Computed properties of LiRh4Au2Cd (Pmmm)

LiRh4Au2Cd was modelled from LiPt4Au2Cd (Pmmm; itself made from Pt2CdZn by substitution) by replacing Pt by Rh.

The geometry is from LDA (VASP, 520 eV cutoff) under symmetry constraints. Values from the machine-learned potential PET-OMat-S follow a separate relaxation.

Computing times, on virtual CPUs of a shared server
Method | k-points | One run
LDA (VASP) | 14×7×5 | 3.6 min on 2 CPUs
PET-OMat-S | n/a | under 1 s on 1 CPU
One run is the wall time to compute the 8-atom cell from scratch, at fixed geometry with those k-points, plus any analysis of its bands, orbitals and charges, which differs between methods.

The density of states is a broadened average over interpolated bands, and can be 20% or more from the value at the Fermi level itself.

The crystal is orthorhombic (Pmmm). Its primitive cell in extended XYZ format, in Å:
8
Lattice="-2.7258 0 0 0 -5.3929 0 0 0 7.9517" pbc="T T T"
Li 0 -2.696 3.976
Cd 0 0 3.976
Rh -1.363 -1.39 2.01
Rh -1.363 -1.39 5.942
Rh -1.363 -4.003 2.01
Rh -1.363 -4.003 5.942
Au 0 0 0
Au 0 -2.696 0

At 0 K, PET-OMat-S finds no imaginary vibration in a supercell of 64 atoms. In LDA it is unstable against its elements.

Formation energy (eV/atom): LDA gives 0.144, PET-OMat-S gives 0.123
Volume per atom (Å³): LDA gives 14.61, PET-OMat-S gives 15.70
Bulk modulus (GPa): PET-OMat-S gives 136
Density of states at E_F (states/eV per atom): LDA gives 1.45

It has no band gap in LDA, and the states at the Fermi level are mainly Rh d.